Relaxed structures: Pb2CdSeTe2

One point defect at a time was put into Pb2CdSeTe2: Te vacancy; Cd-on-Pb antisite; Te-on-Pb antisite. The perfect cell has 24 atoms. Its lattice was held, and the atoms relaxed.

Pb2CdSeTe2 (P-3m1), relaxed in HSE06:
{"group": "P-3m1", "cell": {"a": 4.439, "c": 10.757}, "sites": [["Cd", "1b", 0, 0, 0.5], ["Pb", "2d", "1/3", "2/3", 0.8399], ["Se", "1a", 0, 0, 0], ["Te", "2d", "1/3", "2/3", 0.3458]]}

A neutral Te vacancy in Pb2CdSeTe2 (P-3m1), 24-atom cell, relaxed in HSE06:
{"group": "P3m1", "cell": {"a": 8.878, "c": 10.757}, "sites": [["Cd", "1b", "1/3", "2/3", 0.5229], ["Cd", "3d", 0.3725, 0.1863, 0.4858], ["Pb", "1a", 0, 0, 0.1752], ["Pb", "1c", "2/3", "1/3", 0.8464], ["Pb", "3d", 0.0255, 0.5127, 0.1533], ["Pb", "3d", 0.1378, 0.2756, 0.8336], ["Se", "1b", "1/3", "2/3", 0.9967], ["Se", "3d", 0.3276, 0.1638, 0.0049], ["Te", "1c", "2/3", "1/3", 0.3201], ["Te", "3d", 0.1654, 0.3308, 0.3593], ["Te", "3d", 0.5038, 0.0077, 0.6582]]}

A neutral Te vacancy in Pb2CdSeTe2 (P-3m1), 24-atom cell, relaxed in PBEsol:
{"group": "P3m1", "cell": {"a": 8.768, "c": 10.637}, "sites": [["Cd", "1b", "1/3", "2/3", 0.5081], ["Cd", "3d", 0.3625, 0.1812, 0.4902], ["Pb", "1a", 0, 0, 0.1672], ["Pb", "1c", "2/3", "1/3", 0.8456], ["Pb", "3d", 0.0162, 0.5081, 0.1572], ["Pb", "3d", 0.1552, 0.3104, 0.8396], ["Se", "1b", "1/3", "2/3", 0.9756], ["Se", "3d", 0.3345, 0.1673, 0.0066], ["Te", "1c", "2/3", "1/3", 0.3235], ["Te", "3d", 0.1636, 0.3273, 0.3579], ["Te", "3d", 0.5016, 0.0032, 0.6574]]}

A neutral Te vacancy in Pb2CdSeTe2 (P-3m1), 24-atom cell, relaxed in r2SCAN:
{"group": "P3m1", "cell": {"a": 8.868, "c": 10.815}, "sites": [["Cd", "1b", "1/3", "2/3", 0.5188], ["Cd", "3d", 0.3701, 0.1851, 0.487], ["Pb", "1a", 0, 0, 0.1742], ["Pb", "1c", "2/3", "1/3", 0.8455], ["Pb", "3d", 0.0233, 0.5117, 0.1529], ["Pb", "3d", 0.1391, 0.2782, 0.8327], ["Se", "1b", "1/3", "2/3", 0.9949], ["Se", "3d", 0.3287, 0.1643, 0.0054], ["Te", "1c", "2/3", "1/3", 0.3227], ["Te", "3d", 0.165, 0.33, 0.3597], ["Te", "3d", 0.5031, 0.0063, 0.6591]]}

A neutral Cd-on-Pb antisite in Pb2CdSeTe2 (P-3m1), 24-atom cell, relaxed in HSE06:
{"group": "P3m1", "cell": {"a": 8.878, "c": 10.757}, "sites": [["Cd", "1a", 0, 0, 0.8494], ["Cd", "1c", "2/3", "1/3", 0.5188], ["Cd", "3d", 0.1662, 0.3324, 0.4982], ["Pb", "1b", "1/3", "2/3", 0.1702], ["Pb", "3d", 0.0002, 0.5001, 0.8376], ["Pb", "3d", 0.3309, 0.1655, 0.1557], ["Se", "1c", "2/3", "1/3", 0.9991], ["Se", "3d", 0.1583, 0.3166, 0.9917], ["Te", "1a", 0, 0, 0.345], ["Te", "1b", "1/3", "2/3", 0.6539], ["Te", "3d", 0.0003, 0.5001, 0.3454], ["Te", "3d", 0.3217, 0.1609, 0.6593]]}

A neutral Cd-on-Pb antisite in Pb2CdSeTe2 (P-3m1), 24-atom cell, relaxed in PBEsol:
{"group": "P3m1", "cell": {"a": 8.768, "c": 10.637}, "sites": [["Cd", "1a", 0, 0, 0.8418], ["Cd", "1c", "2/3", "1/3", 0.5122], ["Cd", "3d", 0.1666, 0.3331, 0.499], ["Pb", "1b", "1/3", "2/3", 0.1619], ["Pb", "3d", 0.3313, 0.1657, 0.1572], ["Pb", "3d", 0.5001, 0.0003, 0.8387], ["Se", "1c", "2/3", "1/3", 0.0004], ["Se", "3d", 0.1591, 0.3182, 0.9927], ["Te", "1a", 0, 0, 0.3466], ["Te", "1b", "1/3", "2/3", 0.6537], ["Te", "3d", 0.3208, 0.1604, 0.6598], ["Te", "3d", 0.5002, 0.0003, 0.3469]]}

A neutral Cd-on-Pb antisite in Pb2CdSeTe2 (P-3m1), 24-atom cell, relaxed in r2SCAN:
{"group": "P3m1", "cell": {"a": 8.868, "c": 10.815}, "sites": [["Cd", "1a", 0, 0, 0.8456], ["Cd", "1c", "2/3", "1/3", 0.5147], ["Cd", "3d", 0.1661, 0.3323, 0.4988], ["Pb", "1b", "1/3", "2/3", 0.1677], ["Pb", "3d", 0.0003, 0.5001, 0.8382], ["Pb", "3d", 0.3309, 0.1654, 0.156], ["Se", "1c", "2/3", "1/3", 0.9998], ["Se", "3d", 0.1581, 0.3161, 0.992], ["Te", "1a", 0, 0, 0.3454], ["Te", "1b", "1/3", "2/3", 0.6545], ["Te", "3d", 0.0006, 0.5003, 0.3456], ["Te", "3d", 0.3225, 0.1612, 0.6601]]}

A neutral Te-on-Pb antisite in Pb2CdSeTe2 (P-3m1), 24-atom cell, relaxed in HSE06:
24
Lattice="4.4388 -7.6882 0 4.4388 7.6882 0 0 0 10.7569" pbc="T T T"
Se 6.626 -3.858 0.07
Se 4.629 0.115 0.223
Pb 4.481 5.155 1.646
Pb 4.428 -2.496 1.696
Pb 2.267 1.246 1.696
Pb 6.73 1.328 1.667
Te 6.669 -1.157 3.677
Te 4.548 2.518 3.677
Te 2.201 -1.287 3.78
Te 4.544 -5.06 3.915
Cd 2.337 3.917 4.978
Cd 4.459 0.017 5.284
Cd 8.839 -0.032 5.38
Cd 6.607 3.835 5.38
Te 4.052 4.907 6.933
Te 6.597 1.251 7.101
Te 4.168 -2.479 7.208
Te 2.152 1.013 7.208
Te 2.225 -1.273 8.818
Pb 4.397 -5.144 9.094
Pb 6.661 -1.27 9.062
Pb 4.446 2.567 9.062
Se 2.212 -3.788 10.738
Se 0.041 -0.027 10.738

A neutral Te-on-Pb antisite in Pb2CdSeTe2 (P-3m1), 24-atom cell, relaxed in PBEsol:
24
Lattice="4.3838 -7.593 0 4.3838 7.593 0 0 0 10.6371" pbc="T T T"
Se 6.557 -3.802 0.064
Se 4.518 0.083 0.15
Pb 6.622 1.297 1.629
Pb 4.357 -2.486 1.702
Pb 2.213 1.227 1.702
Pb 4.407 5.08 1.678
Te 6.587 -1.14 3.626
Te 4.494 2.486 3.626
Te 4.465 -5.01 3.798
Te 2.181 -1.267 3.756
Cd 2.259 3.84 5.015
Cd 4.399 0.014 5.279
Cd 8.723 -0.033 5.345
Cd 6.521 3.782 5.345
Te 4.073 4.887 6.864
Te 6.543 1.252 6.999
Te 4.195 -2.465 7.088
Te 2.15 1.077 7.088
Te 2.16 -1.279 8.748
Pb 4.367 -5.066 8.98
Pb 6.56 -1.263 8.977
Pb 4.373 2.524 8.977
Se 2.187 -3.684 10.58
Se 0.091 -0.053 10.58

A neutral Te-on-Pb antisite in Pb2CdSeTe2 (P-3m1), 24-atom cell, relaxed in r2SCAN:
24
Lattice="4.4338 -7.6796 0 4.4338 7.6796 0 0 0 10.8147" pbc="T T T"
Se 6.618 -3.853 0.065
Se 4.627 0.117 0.221
Pb 4.417 -2.499 1.711
Pb 2.257 1.243 1.711
Pb 6.724 1.328 1.685
Pb 4.469 5.145 1.664
Te 6.661 -1.162 3.69
Te 4.537 2.517 3.69
Te 2.198 -1.286 3.795
Te 4.539 -5.054 3.916
Cd 2.322 3.905 5.045
Cd 4.452 0.016 5.322
Cd 8.822 -0.035 5.416
Cd 6.593 3.825 5.416
Te 4.066 4.913 6.974
Te 6.592 1.251 7.135
Te 4.191 -2.49 7.227
Te 2.152 1.043 7.227
Te 2.226 -1.269 8.86
Pb 4.396 -5.137 9.141
Pb 6.647 -1.271 9.117
Pb 4.436 2.56 9.117
Se 2.208 -3.775 10.788
Se 0.048 -0.033 10.788
